Relaxed structures: Mo4S3Se5

In Mo4S3Se5, one Mo atom in 12 (site 2 of 4) was replaced by Sc, V or Nb. All runs used one cell of 36 atoms, in which the atoms and the lattice relaxed.

Mo4S3Se5 (P3m1), relaxed in r2SCAN+D3(BJ) (VASP):
{"group": "P3m1", "cell": {"a": 3.251, "c": 25.524}, "sites": [["Mo", "1a", 0, 0, 0.3743], ["Mo", "1a", 0, 0, 0.8794], ["Mo", "1c", "2/3", "1/3", 0.1272], ["Mo", "1c", "2/3", "1/3", 0.6214], ["S", "1a", 0, 0, 0.1866], ["S", "1a", 0, 0, 0.562], ["S", "1c", "2/3", "1/3", 0.9387], ["Se", "1a", 0, 0, 0.0611], ["Se", "1a", 0, 0, 0.6874], ["Se", "1c", "2/3", "1/3", 0.3087], ["Se", "1c", "2/3", "1/3", 0.4399], ["Se", "1c", "2/3", "1/3", 0.8133]]}

Mo4S3Se5 (P3m1), relaxed in rev-vdW-DF2 (VASP):
{"group": "P3m1", "cell": {"a": 3.251, "c": 25.553}, "sites": [["Mo", "1a", 0, 0, 0.1205], ["Mo", "1a", 0, 0, 0.6257], ["Mo", "1c", "2/3", "1/3", 0.3786], ["Mo", "1c", "2/3", "1/3", 0.8728], ["S", "1a", 0, 0, 0.4385], ["S", "1a", 0, 0, 0.813], ["S", "1c", "2/3", "1/3", 0.0607], ["Se", "1a", 0, 0, 0.3119], ["Se", "1a", 0, 0, 0.9396], ["Se", "1c", "2/3", "1/3", 0.1873], ["Se", "1c", "2/3", "1/3", 0.5593], ["Se", "1c", "2/3", "1/3", 0.6921]]}

Sc substituting for Mo (site 2 of 4) in Mo4S3Se5 (P3m1), 1 in 12, spin-polarized, relaxed in r2SCAN+D3(BJ) (VASP):
{"group": "P31m", "cell": {"a": 5.7, "c": 25.304}, "sites": [["Mo", "1a", 0, 0, 0.3793], ["Mo", "2b", "1/3", "2/3", 0.3793], ["Mo", "2b", "1/3", "2/3", 0.8713], ["Mo", "3c", 0, 0.6665, 0.627], ["Mo", "3c", 0, 0.6666, 0.1204], ["S", "1a", 0, 0, 0.0609], ["S", "2b", "1/3", "2/3", 0.0611], ["S", "3c", 0, 0.6406, 0.8113], ["S", "3c", 0, 0.6667, 0.4387], ["Sc", "1a", 0, 0, 0.8681], ["Se", "1a", 0, 0, 0.1865], ["Se", "1a", 0, 0, 0.5614], ["Se", "1a", 0, 0, 0.6927], ["Se", "2b", "1/3", "2/3", 0.1865], ["Se", "2b", "1/3", "2/3", 0.5614], ["Se", "2b", "1/3", "2/3", 0.6925], ["Se", "3c", 0, 0.651, 0.9384], ["Se", "3c", 0, 0.6667, 0.3132]]}

Sc substituting for Mo (site 2 of 4) in Mo4S3Se5 (P3m1), 1 in 12, spin-polarized, relaxed in rev-vdW-DF2 (VASP):
{"group": "P31m", "cell": {"a": 5.694, "c": 25.326}, "sites": [["Mo", "1a", 0, 0, 0.3795], ["Mo", "2b", "1/3", "2/3", 0.3795], ["Mo", "2b", "1/3", "2/3", 0.871], ["Mo", "3c", 0, 0.6665, 0.6272], ["Mo", "3c", 0, 0.6666, 0.1204], ["S", "1a", 0, 0, 0.0604], ["S", "2b", "1/3", "2/3", 0.0605], ["S", "3c", 0, 0.642, 0.8103], ["S", "3c", 0, 0.6667, 0.4394], ["Sc", "1a", 0, 0, 0.8676], ["Se", "1a", 0, 0, 0.1873], ["Se", "1a", 0, 0, 0.5607], ["Se", "1a", 0, 0, 0.6935], ["Se", "2b", "1/3", "2/3", 0.1873], ["Se", "2b", "1/3", "2/3", 0.5607], ["Se", "2b", "1/3", "2/3", 0.6934], ["Se", "3c", 0, 0.6536, 0.9389], ["Se", "3c", 0, 0.6667, 0.3126]]}

V substituting for Mo (site 2 of 4) in Mo4S3Se5 (P3m1), 1 in 12, spin-polarized, relaxed in r2SCAN+D3(BJ) (VASP):
{"group": "P31m", "cell": {"a": 5.636, "c": 25.321}, "sites": [["Mo", "1a", 0, 0, 0.3795], ["Mo", "2b", "1/3", "2/3", 0.3795], ["Mo", "2b", "1/3", "2/3", 0.8707], ["Mo", "3c", 0, 0.6665, 0.6277], ["Mo", "3c", 0, 0.6666, 0.1194], ["S", "1a", 0, 0, 0.0597], ["S", "2b", "1/3", "2/3", 0.0596], ["S", "3c", 0, 0.6667, 0.4393], ["S", "3c", 0, 0.6739, 0.8129], ["Se", "1a", 0, 0, 0.186], ["Se", "1a", 0, 0, 0.5617], ["Se", "1a", 0, 0, 0.6937], ["Se", "2b", "1/3", "2/3", 0.186], ["Se", "2b", "1/3", "2/3", 0.5616], ["Se", "2b", "1/3", "2/3", 0.6938], ["Se", "3c", 0, 0.6667, 0.3129], ["Se", "3c", 0, 0.673, 0.9364], ["V", "1a", 0, 0, 0.8709]]}

V substituting for Mo (site 2 of 4) in Mo4S3Se5 (P3m1), 1 in 12, spin-polarized, relaxed in rev-vdW-DF2 (VASP):
{"group": "P31m", "cell": {"a": 5.636, "c": 25.333}, "sites": [["Mo", "1a", 0, 0, 0.3796], ["Mo", "2b", "1/3", "2/3", 0.3796], ["Mo", "2b", "1/3", "2/3", 0.8705], ["Mo", "3c", 0, 0.6665, 0.6278], ["Mo", "3c", 0, 0.6666, 0.1193], ["S", "1a", 0, 0, 0.0591], ["S", "2b", "1/3", "2/3", 0.059], ["S", "3c", 0, 0.6667, 0.4399], ["S", "3c", 0, 0.674, 0.8123], ["Se", "1a", 0, 0, 0.1867], ["Se", "1a", 0, 0, 0.561], ["Se", "1a", 0, 0, 0.6945], ["Se", "2b", "1/3", "2/3", 0.1867], ["Se", "2b", "1/3", "2/3", 0.561], ["Se", "2b", "1/3", "2/3", 0.6947], ["Se", "3c", 0, 0.6667, 0.3123], ["Se", "3c", 0, 0.673, 0.9369], ["V", "1a", 0, 0, 0.8706]]}

Nb substituting for Mo (site 2 of 4) in Mo4S3Se5 (P3m1), 1 in 12, spin-polarized, relaxed in r2SCAN+D3(BJ) (VASP):
{"group": "P31m", "cell": {"a": 5.659, "c": 25.35}, "sites": [["Mo", "1a", 0, 0, 0.3794], ["Mo", "2b", "1/3", "2/3", 0.3794], ["Mo", "2b", "1/3", "2/3", 0.8711], ["Mo", "3c", 0, 0.6666, 0.6269], ["Mo", "3c", 0, 0.6667, 0.1202], ["Nb", "1a", 0, 0, 0.8709], ["S", "1a", 0, 0, 0.0606], ["S", "2b", "1/3", "2/3", 0.0606], ["S", "3c", 0, 0.6601, 0.8115], ["S", "3c", 0, "2/3", 0.439], ["Se", "1a", 0, 0, 0.1864], ["Se", "1a", 0, 0, 0.5611], ["Se", "1a", 0, 0, 0.6926], ["Se", "2b", "1/3", "2/3", 0.1864], ["Se", "2b", "1/3", "2/3", 0.5611], ["Se", "2b", "1/3", "2/3", 0.6926], ["Se", "3c", 0, 0.6614, 0.9382], ["Se", "3c", 0, "2/3", 0.3131]]}

Nb substituting for Mo (site 2 of 4) in Mo4S3Se5 (P3m1), 1 in 12, spin-polarized, relaxed in rev-vdW-DF2 (VASP):
{"group": "P31m", "cell": {"a": 5.658, "c": 25.368}, "sites": [["Mo", "1a", 0, 0, 0.3795], ["Mo", "2b", "1/3", "2/3", 0.3795], ["Mo", "2b", "1/3", "2/3", 0.8709], ["Mo", "3c", 0, 0.6666, 0.627], ["Mo", "3c", 0, 0.6667, 0.12], ["Nb", "1a", 0, 0, 0.8707], ["S", "1a", 0, 0, 0.0599], ["S", "2b", "1/3", "2/3", 0.06], ["S", "3c", 0, 0.6601, 0.8108], ["S", "3c", 0, "2/3", 0.4396], ["Se", "1a", 0, 0, 0.1871], ["Se", "1a", 0, 0, 0.5605], ["Se", "1a", 0, 0, 0.6935], ["Se", "2b", "1/3", "2/3", 0.1871], ["Se", "2b", "1/3", "2/3", 0.5604], ["Se", "2b", "1/3", "2/3", 0.6936], ["Se", "3c", 0, 0.6615, 0.9388], ["Se", "3c", 0, 0.6667, 0.3124]]}
